Tetragonal NaCdPO4 from first principles

This crystal was derived from NaCdPS4 (I-4) by replacing S by O.

How was it computed?
r2SCAN: meta-GGA DFT (our DFT code), gave the structure
HSE06: hybrid DFT (VASP), at the r2SCAN geometry
PBEsol: plane-wave DFT (our DFT code), relaxed for itself

Computing times, on virtual CPUs of a shared AMD EPYC server
Method | k-points | One run
r2SCAN (our DFT code) | 7×7×7 | 53 s on 1 CPU
PBEsol (our DFT code) | 7×7×7 | 28 s on 1 CPU
mBJ (VASP) | 7×7×7 | not given
HSE06 (VASP) | 4×4×4 | not given
DSH (VASP) | 4×4×4 | not given
HSE06+BSE (VASP) | 7×7×7 | not given
One run is the wall time to compute the 7-atom cell from scratch, at fixed geometry with those k-points, plus any analysis of its bands, orbitals and charges, which differs between methods. One run of DSH (VASP) leaves out the run for its permittivity. The time of a method with +BSE in its name includes its semilocal bands and screening, but not the run whose gap it borrows.

The formation energy's elemental references include orthorhombic P.

Where are the atoms?
The crystal is tetragonal (I-4). Its primitive cell in JSON:
{"lattice_angstrom": [[-2.6592, 2.6592, 3.8122], [2.6592, -2.6592, 3.8122], [2.6592, 2.6592, -3.8122]], "species": ["Na", "P", "O", "O", "O", "O", "Cd"], "fractional": [[0.0, 0.0, 0.0], [0.25, 0.75, 0.5], [0.2015, 0.6844, 0.1597], [0.3156, 0.4754, 0.5172], [0.5246, 0.0418, 0.8403], [0.9582, 0.7985, 0.4828], [0.5, 0.5, 0.0]]}

What does the calculation predict?
Property | Method and value
Band gap (eV) | r2SCAN gives 3.72, HSE06 gives 4.95, PBEsol gives 3.16
Formation energy (eV/atom) | r2SCAN gives −2.160, PBEsol gives −2.017
Volume per atom (Å³) | r2SCAN gives 15.40, PBEsol gives 15.45
Mean static permittivity | r2SCAN gives 5.7, PBEsol gives 6.0

In r2SCAN the gap is indirect; the valence edge is mainly O p; the conduction edge is mainly Na s, Cd s and O s. The hybrid DSH in the program VASP disagrees on the band gap, giving 7.63 eV. mBJ in the program VASP disagrees on the band gap, giving 6.35 eV. Excitons were added by the Bethe-Salpeter equation (HSE06+BSE, in VASP), on r2SCAN bands moved rigidly to the gap of HSE06. In tests, such excitons' binding energies lay 10 to 90% above those of published calculations. The ions are held still. In a polar crystal their screening weakens the real binding, at times severalfold if it is well under 1 eV. The equation's k-mesh and limited bands can put its refractive index 5% off, or 10% near the absorption edge. HSE06's gap is often 1 to 3 eV too narrow in a wide-gap crystal, and about 1 eV in a thin film, which puts the excitons too low by as much, and an index up to 15% too high. In HSE06+BSE, the lowest direct exciton's binding energy is 1.35 eV, the lowest bright exciton's energy is 4.38 eV and the mean refractive index at 589 nm is 1.65. The binding energy counts from the smallest direct gap, and that exciton is dark or weak.

What is known of its stability?
At 0 K, r2SCAN finds no imaginary vibration at the zone centre.